Relaxed structures: Ga2Al4N3As3

In Ga2Al4N3As3, one As atom in 9 (next to 1 Al and 3 Ga) was replaced by Si, Se or Te. All runs used one cell of 36 atoms, in which the atoms and the lattice relaxed.

Si substituting for As (next to 1 Al and 3 Ga) in Ga2Al4N3As3 (P3m1), 1 in 9, relaxed in r2SCAN:
{"group": "P31m", "cell": {"a": 6.115, "c": 17.854}, "sites": [["Al", "1a", 0, 0, 0.0033], ["Al", "1a", 0, 0, 0.3367], ["Al", "1a", 0, 0, 0.6695], ["Al", "2b", "1/3", "2/3", 0.0037], ["Al", "2b", "1/3", "2/3", 0.3355], ["Al", "2b", "1/3", "2/3", 0.6702], ["Al", "3c", 0, 0.6674, 0.1362], ["As", "1a", 0, 0, 0.1995], ["As", "2b", "1/3", "2/3", 0.1985], ["As", "2b", "1/3", "2/3", 0.5334], ["As", "3c", 0, 0.6671, 0.7321], ["Ga", "3c", 0, 0.6661, 0.8689], ["Ga", "3c", 0, 0.6776, 0.4708], ["N", "1a", 0, 0, 0.8985], ["N", "2b", "1/3", "2/3", 0.8989], ["N", "3c", 0, 0.6635, 0.3606], ["N", "3c", 0, 0.6672, 0.0306], ["Si", "1a", 0, 0, 0.5347]]}

Si substituting for As (next to 1 Al and 3 Ga) in Ga2Al4N3As3 (P3m1), 1 in 9, relaxed in PBEsol:
{"group": "P31m", "cell": {"a": 6.083, "c": 17.959}, "sites": [["Al", "1a", 0, 0, 0.0034], ["Al", "1a", 0, 0, 0.3378], ["Al", "1a", 0, 0, 0.6689], ["Al", "2b", "1/3", "2/3", 0.0038], ["Al", "2b", "1/3", "2/3", 0.3365], ["Al", "2b", "1/3", "2/3", 0.6691], ["Al", "3c", 0, 0.6676, 0.1351], ["As", "1a", 0, 0, 0.2003], ["As", "2b", "1/3", "2/3", 0.1993], ["As", "2b", "1/3", "2/3", 0.5332], ["As", "3c", 0, 0.6668, 0.7332], ["Ga", "3c", 0, 0.6661, 0.8698], ["Ga", "3c", 0, 0.6785, 0.4698], ["N", "1a", 0, 0, 0.8985], ["N", "2b", "1/3", "2/3", 0.8989], ["N", "3c", 0, 0.6636, 0.3603], ["N", "3c", 0, 0.6671, 0.0299], ["Si", "1a", 0, 0, 0.535]]}

Se substituting for As (next to 1 Al and 3 Ga) in Ga2Al4N3As3 (P3m1), 1 in 9, relaxed in r2SCAN:
{"group": "P31m", "cell": {"a": 6.178, "c": 17.813}, "sites": [["Al", "1a", 0, 0, 0.0038], ["Al", "1a", 0, 0, 0.3327], ["Al", "1a", 0, 0, 0.6774], ["Al", "2b", "1/3", "2/3", 0.0039], ["Al", "2b", "1/3", "2/3", 0.3329], ["Al", "2b", "1/3", "2/3", 0.6725], ["Al", "3c", 0, 0.6666, 0.1361], ["As", "1a", 0, 0, 0.1967], ["As", "2b", "1/3", "2/3", 0.1969], ["As", "2b", "1/3", "2/3", 0.5337], ["As", "3c", 0, 0.6636, 0.7319], ["Ga", "3c", 0, 0.6581, 0.469], ["Ga", "3c", 0, 0.6664, 0.8714], ["N", "1a", 0, 0, 0.8986], ["N", "2b", "1/3", "2/3", 0.8987], ["N", "3c", 0, 0.6666, 0.0303], ["N", "3c", 0, 0.6698, 0.3607], ["Se", "1a", 0, 0, 0.5354]]}

Se substituting for As (next to 1 Al and 3 Ga) in Ga2Al4N3As3 (P3m1), 1 in 9, relaxed in PBEsol:
{"group": "P31m", "cell": {"a": 6.154, "c": 17.864}, "sites": [["Al", "1a", 0, 0, 0.004], ["Al", "1a", 0, 0, 0.3333], ["Al", "1a", 0, 0, 0.6776], ["Al", "2b", "1/3", "2/3", 0.0041], ["Al", "2b", "1/3", "2/3", 0.3339], ["Al", "2b", "1/3", "2/3", 0.6716], ["Al", "3c", 0, 0.6664, 0.1353], ["As", "1a", 0, 0, 0.1972], ["As", "2b", "1/3", "2/3", 0.1976], ["As", "2b", "1/3", "2/3", 0.5335], ["As", "3c", 0, 0.6622, 0.7328], ["Ga", "3c", 0, 0.6595, 0.4685], ["Ga", "3c", 0, 0.6664, 0.8717], ["N", "1a", 0, 0, 0.8985], ["N", "2b", "1/3", "2/3", 0.8987], ["N", "3c", 0, 0.6666, 0.0295], ["N", "3c", 0, 0.6699, 0.3603], ["Se", "1a", 0, 0, 0.5361]]}

Te substituting for As (next to 1 Al and 3 Ga) in Ga2Al4N3As3 (P3m1), 1 in 9, relaxed in r2SCAN:
{"group": "P31m", "cell": {"a": 6.211, "c": 17.894}, "sites": [["Al", "1a", 0, 0, 0.0035], ["Al", "1a", 0, 0, 0.3319], ["Al", "1a", 0, 0, 0.6915], ["Al", "2b", "1/3", "2/3", 0.0049], ["Al", "2b", "1/3", "2/3", 0.3304], ["Al", "2b", "1/3", "2/3", 0.671], ["Al", "3c", 0, 0.6681, 0.1355], ["As", "1a", 0, 0, 0.1963], ["As", "2b", "1/3", "2/3", 0.1949], ["As", "2b", "1/3", "2/3", 0.5313], ["As", "3c", 0, 0.6529, 0.734], ["Ga", "3c", 0, 0.649, 0.4659], ["Ga", "3c", 0, 0.6634, 0.8731], ["N", "1a", 0, 0, 0.8985], ["N", "2b", "1/3", "2/3", 0.9003], ["N", "3c", 0, 0.6676, 0.3581], ["N", "3c", 0, 0.6678, 0.0302], ["Te", "1a", 0, 0, 0.5421]]}

Te substituting for As (next to 1 Al and 3 Ga) in Ga2Al4N3As3 (P3m1), 1 in 9, relaxed in PBEsol:
{"group": "P31m", "cell": {"a": 6.178, "c": 17.958}, "sites": [["Al", "1a", 0, 0, 0.0034], ["Al", "1a", 0, 0, 0.3321], ["Al", "1a", 0, 0, 0.6951], ["Al", "2b", "1/3", "2/3", 0.0051], ["Al", "2b", "1/3", "2/3", 0.3314], ["Al", "2b", "1/3", "2/3", 0.6689], ["Al", "3c", 0, 0.6679, 0.1347], ["As", "1a", 0, 0, 0.1966], ["As", "2b", "1/3", "2/3", 0.1957], ["As", "2b", "1/3", "2/3", 0.5299], ["As", "3c", 0, 0.648, 0.7349], ["Ga", "3c", 0, 0.6549, 0.4652], ["Ga", "3c", 0, 0.6627, 0.8733], ["N", "1a", 0, 0, 0.8982], ["N", "2b", "1/3", "2/3", 0.9004], ["N", "3c", 0, 0.6677, 0.0294], ["N", "3c", 0, 0.6696, 0.3575], ["Te", "1a", 0, 0, 0.5466]]}
